Relaxed structures: Pb3Sn2Se2Te3

In Pb3Sn2Se2Te3, every Pb atom was replaced by Cd, Eu or Hg. Each began in the structure of Pb3Sn2Se2Te3, and the atoms and the lattice relaxed within its symmetry.

Pb3Sn2Se2Te3 (R3m), relaxed in PBEsol (our DFT code):
{"group": "R3m", "cell": {"a": 4.416, "c": 54.05}, "sites": [["Pb", "3a", 0, 0, 0.098], ["Pb", "3a", 0, 0, 0.2968], ["Pb", "3a", 0, 0, 0.7018], ["Se", "3a", 0, 0, 0.3997], ["Se", "3a", 0, 0, 0.5984], ["Sn", "3a", 0, 0, 0.5012], ["Sn", "3a", 0, 0, 0.9026], ["Te", "3a", 0, 0, 0.2017], ["Te", "3a", 0, 0, 0.8007], ["Te", "3a", 0, 0, 0.9991]]}

Pb3Sn2Se2Te3 (R3m), relaxed in WC (SIESTA):
{"group": "R3m", "cell": {"a": 4.445, "c": 54.372}, "sites": [["Pb", "3a", 0, 0, 0.098], ["Pb", "3a", 0, 0, 0.297], ["Pb", "3a", 0, 0, 0.7017], ["Se", "3a", 0, 0, 0.3998], ["Se", "3a", 0, 0, 0.5986], ["Sn", "3a", 0, 0, 0.5011], ["Sn", "3a", 0, 0, 0.9024], ["Te", "3a", 0, 0, 0.2016], ["Te", "3a", 0, 0, 0.8006], ["Te", "3a", 0, 0, 0.9993]]}

Cd3Sn2Se2Te3 (R3m), unstable to distortion according to a learned potential, relaxed in PBEsol (our DFT code):
{"group": "R3m", "cell": {"a": 4.226, "c": 51.489}, "sites": [["Cd", "3a", 0, 0, 0.0933], ["Cd", "3a", 0, 0, 0.3014], ["Cd", "3a", 0, 0, 0.701], ["Se", "3a", 0, 0, 0.3985], ["Se", "3a", 0, 0, 0.6049], ["Sn", "3a", 0, 0, 0.4977], ["Sn", "3a", 0, 0, 0.906], ["Te", "3a", 0, 0, 0.0009], ["Te", "3a", 0, 0, 0.2017], ["Te", "3a", 0, 0, 0.7947]]}

Hg3Sn2Se2Te3 (R3m), unstable to distortion according to a learned potential, relaxed in PBEsol (our DFT code):
{"group": "R3m", "cell": {"a": 4.244, "c": 51.403}, "sites": [["Hg", "3a", 0, 0, 0.2989], ["Hg", "3a", 0, 0, 0.6975], ["Hg", "3a", 0, 0, 0.9069], ["Se", "3a", 0, 0, 0.3974], ["Se", "3a", 0, 0, 0.6011], ["Sn", "3a", 0, 0, 0.0938], ["Sn", "3a", 0, 0, 0.5023], ["Te", "3a", 0, 0, 0.2036], ["Te", "3a", 0, 0, 0.7988], ["Te", "3a", 0, 0, 0.9995]]}

Hg3Sn2Se2Te3 (R3m), unstable to distortion according to a learned potential, relaxed in WC (SIESTA):
{"group": "R3m", "cell": {"a": 4.266, "c": 51.336}, "sites": [["Hg", "3a", 0, 0, 0.0929], ["Hg", "3a", 0, 0, 0.3024], ["Hg", "3a", 0, 0, 0.7014], ["Se", "3a", 0, 0, 0.3984], ["Se", "3a", 0, 0, 0.6042], ["Sn", "3a", 0, 0, 0.4973], ["Sn", "3a", 0, 0, 0.9063], ["Te", "3a", 0, 0, 0.0009], ["Te", "3a", 0, 0, 0.2013], ["Te", "3a", 0, 0, 0.7949]]}

Cd3Sn2Se2Te3 (R3m), held on the lattice of Pb3Sn2Se2Te3, relaxed in PBEsol (our DFT code):
{"group": "R3m", "cell": {"a": 4.415, "c": 54.053}, "sites": [["Cd", "3a", 0, 0, 0.3048], ["Cd", "3a", 0, 0, 0.7042], ["Cd", "3a", 0, 0, 0.9115], ["Se", "3a", 0, 0, 0.3907], ["Se", "3a", 0, 0, 0.5971], ["Sn", "3a", 0, 0, 0.0963], ["Sn", "3a", 0, 0, 0.5036], ["Te", "3a", 0, 0, 0.2014], ["Te", "3a", 0, 0, 0.7945], ["Te", "3a", 0, 0, 0.9959]]}
